Relaxed structures: MnFeNi2

In MnFeNi2, every Ni atom was replaced by Co, Pd or Pt. Each began in the structure of MnFeNi2, and the atoms and the lattice relaxed within its symmetry.

MnFeNi2 (I-4m2), spin-polarized, relaxed in PBEsol (SIESTA):
{"group": "I-4m2", "cell": {"a": 3.481, "c": 7.38}, "sites": [["Fe", "2a", 0, 0, 0], ["Mn", "2d", 0, 0.5, 0.75], ["Ni", "2b", 0, 0, 0.5], ["Ni", "2c", 0, 0.5, 0.25]]}

MnFePd2 (I-4m2), spin-polarized, not the ground state, relaxed in PBEsol (SIESTA):
{"group": "I-4m2", "cell": {"a": 3.743, "c": 7.864}, "sites": [["Fe", "2a", 0, 0, 0], ["Mn", "2d", 0, 0.5, 0.75], ["Pd", "2b", 0, 0, 0.5], ["Pd", "2c", 0, 0.5, 0.25]]}

MnFePt2 (I-4m2), spin-polarized, not the ground state, relaxed in PBEsol (SIESTA):
{"group": "I-4m2", "cell": {"a": 3.74, "c": 7.941}, "sites": [["Fe", "2a", 0, 0, 0], ["Mn", "2d", 0, 0.5, 0.75], ["Pt", "2b", 0, 0, 0.5], ["Pt", "2c", 0, 0.5, 0.25]]}

MnFePd2 (I-4m2), held on the lattice of MnFeNi2, spin-polarized, relaxed in PBE (VASP):
{"group": "I-4m2", "cell": {"a": 3.553, "c": 7.484}, "sites": [["Fe", "2a", 0, 0, 0], ["Mn", "2d", 0, 0.5, 0.75], ["Pd", "2b", 0, 0, 0.5], ["Pd", "2c", 0, 0.5, 0.25]]}

MnFePd2 (I-4m2), held on the lattice of MnFeNi2, spin-polarized, relaxed in PBEsol (SIESTA):
{"group": "I-4m2", "cell": {"a": 3.481, "c": 7.38}, "sites": [["Fe", "2a", 0, 0, 0], ["Mn", "2d", 0, 0.5, 0.75], ["Pd", "2b", 0, 0, 0.5], ["Pd", "2c", 0, 0.5, 0.25]]}
